AlGa4 (P4/nbm)

AlGa4 was modelled from InGa4 (P4/nbm; itself made from PtPb4 by substitution) by replacing In by Al.

How was it computed?
We optimised the atoms and lattice with plane-wave PBEsol in Quantum ESPRESSO, keeping the symmetry.

Computing times, on virtual CPUs of a shared server
Method | k-points | One run
PBEsol (Quantum ESPRESSO) | 6×6×5 | 2.6 min on 8 CPUs
One run is the wall time to compute the 10-atom cell from scratch, at fixed geometry with those k-points, plus any analysis of its bands, orbitals and charges, which differs between methods.

A machine-learned potential finds that this structure, once disturbed, distorts and gains at least 18 meV per atom. The density of states is a broadened average over interpolated bands, and can be 20% or more from the value at the Fermi level itself.

Where are the atoms?
Tetragonal, P4/nbm (No. 125, origin choice 1), with a = 5.598 Å, c = 5.832 Å
Ga 8m (0.320, 0.180, 0.297)
Al 2a (0, 0, 0)

What is known of its stability?
In PBEsol it is unstable against its elements.

What does the calculation predict?
Formation energy (eV/atom): PBEsol gives 0.046
Volume per atom (Å³): PBEsol gives 18.28
Density of states at E_F (states/eV per atom): PBEsol gives 0.40

It has no band gap in PBEsol, and the states at the Fermi level are mainly Ga p and Ga s. The machine-learned potential MACE-MPA-0 has no result, as it relaxes the crystal to another structure.